Relaxed structures: MgLa2S4

Hydrostatic pressure was applied to MgLa2S4. The atoms and the lattice relaxed at each pressure.

MgLa2S4 (Fd-3m), relaxed in PBEsol (VASP):
{"group": "Fd-3m", "origin": 2, "cell": {"a": 11.528}, "sites": [["La", "16c", 0, 0, 0], ["Mg", "8b", 0.125, 0.125, 0.625], ["S", "32e", 0.0019, 0.0019, 0.2481]]}

MgLa2S4 (Fd-3m), relaxed in LDA (CP2K):
{"group": "Fd-3m", "origin": 2, "cell": {"a": 11.512}, "sites": [["La", "16c", 0, 0, 0], ["Mg", "8b", 0.125, 0.125, 0.625], ["S", "32e", 0.0024, 0.0024, 0.2476]]}

MgLa2S4 (Fd-3m), at 1.5 GPa, relaxed in PBEsol (VASP):
{"group": "Fd-3m", "origin": 2, "cell": {"a": 11.434}, "sites": [["La", "16c", 0, 0, 0], ["Mg", "8b", 0.125, 0.125, 0.625], ["S", "32e", 0.0013, 0.0013, 0.2487]]}

MgLa2S4 (Fd-3m), at 1.5 GPa, relaxed in LDA (CP2K):
{"group": "Fd-3m", "origin": 2, "cell": {"a": 11.42}, "sites": [["La", "16c", 0, 0, 0], ["Mg", "8b", 0.125, 0.125, 0.625], ["S", "32e", 0.0018, 0.0018, 0.2482]]}

MgLa2S4 (Fd-3m), at 3 GPa, relaxed in PBEsol (VASP):
{"group": "Fd-3m", "origin": 2, "cell": {"a": 11.349}, "sites": [["La", "16c", 0, 0, 0], ["Mg", "8b", 0.125, 0.125, 0.625], ["S", "32e", 0.0009, 0.0009, 0.2491]]}

MgLa2S4 (Fd-3m), at 3 GPa, relaxed in LDA (CP2K):
{"group": "Fd-3m", "origin": 2, "cell": {"a": 11.337}, "sites": [["La", "16c", 0, 0, 0], ["Mg", "8b", 0.125, 0.125, 0.625], ["S", "32e", 0.0013, 0.0013, 0.2487]]}

MgLa2S4 (Fd-3m), at 4.5 GPa, relaxed in PBEsol (VASP):
{"group": "Fd-3m", "origin": 2, "cell": {"a": 11.271}, "sites": [["La", "16c", 0, 0, 0], ["Mg", "8b", 0.125, 0.125, 0.625], ["S", "32e", 0.0005, 0.0005, 0.2495]]}

MgLa2S4 (Fd-3m), at 4.5 GPa, relaxed in LDA (CP2K):
{"group": "Fd-3m", "origin": 2, "cell": {"a": 11.261}, "sites": [["La", "16c", 0, 0, 0], ["Mg", "8b", 0.125, 0.125, 0.625], ["S", "32e", 0.0009, 0.0009, 0.2491]]}
